Relaxed structures: Mo2Cr

In Mo2Cr, one Mo atom in 18 was replaced by Fe or Re. All runs used one cell of 27 atoms, in which the atoms and the lattice relaxed.

Mo2Cr (P-3m1), relaxed in r2SCAN (VASP):
{"group": "P-3m1", "cell": {"a": 4.315, "c": 2.667}, "sites": [["Cr", "1a", 0, 0, 0], ["Mo", "2d", "1/3", "2/3", 0.67]]}

Mo2Cr (P-3m1), relaxed in PBEsol (Quantum ESPRESSO):
{"group": "P-3m1", "cell": {"a": 4.285, "c": 2.646}, "sites": [["Cr", "1a", 0, 0, 0], ["Mo", "2d", "1/3", "2/3", 0.6691]]}

Re substituting for Mo in Mo2Cr (P-3m1), 1 in 18, relaxed in r2SCAN (VASP):
{"group": "R3m", "cell": {"a": 12.934, "c": 7.992}, "sites": [["Cr", "9b", 0.1107, 0.2214, 0.8898], ["Cr", "9b", 0.1109, 0.2218, 0.2213], ["Cr", "9b", 0.111, 0.2221, 0.5557], ["Mo", "3a", 0, 0, 0.3312], ["Mo", "3a", 0, 0, 0.666], ["Mo", "9b", 0.2217, 0.1109, 0.7794], ["Mo", "9b", 0.2219, 0.1109, 0.112], ["Mo", "9b", 0.2221, 0.1111, 0.4454], ["Mo", "18c", 0, 0.3333, 0.6656], ["Re", "3a", 0, 0, 0.9983]]}

Re substituting for Mo in Mo2Cr (P-3m1), 1 in 18, relaxed in PBEsol (Quantum ESPRESSO):
{"group": "R3m", "cell": {"a": 12.842, "c": 7.936}, "sites": [["Cr", "9b", 0.1108, 0.2215, 0.8896], ["Cr", "9b", 0.1109, 0.2218, 0.2214], ["Cr", "9b", 0.111, 0.2221, 0.5556], ["Mo", "3a", 0, 0, 0.3316], ["Mo", "3a", 0, 0, 0.666], ["Mo", "9b", 0.2217, 0.1109, 0.7791], ["Mo", "9b", 0.2221, 0.111, 0.1119], ["Mo", "9b", 0.2221, 0.1111, 0.4452], ["Mo", "18c", 0, 0.3333, 0.6659], ["Re", "3a", 0, 0, 0.9985]]}
